Relaxed structures: Ge3SiO8

In Ge3SiO8, every Si atom was replaced by Ti or Sn. Each began in the structure of Ge3SiO8, and the atoms and the lattice relaxed within its symmetry.

Ge3TiO8 (C2/m), held on the lattice of Ge3SiO8, relaxed in PBEsol (VASP):
{"group": "C2/m", "cell": {"a": 8.716, "b": 5.676, "c": 4.373, "beta": 90.2}, "sites": [["Ge", "2b", 0, 0.5, 0], ["Ge", "4f", 0.25, 0.25, 0.5], ["O", "4i", 0.151, 0.5, 0.3002], ["O", "4i", 0.1516, 0, 0.3171], ["O", "8j", 0.101, 0.2549, 0.8036], ["Ti", "2a", 0, 0, 0]]}
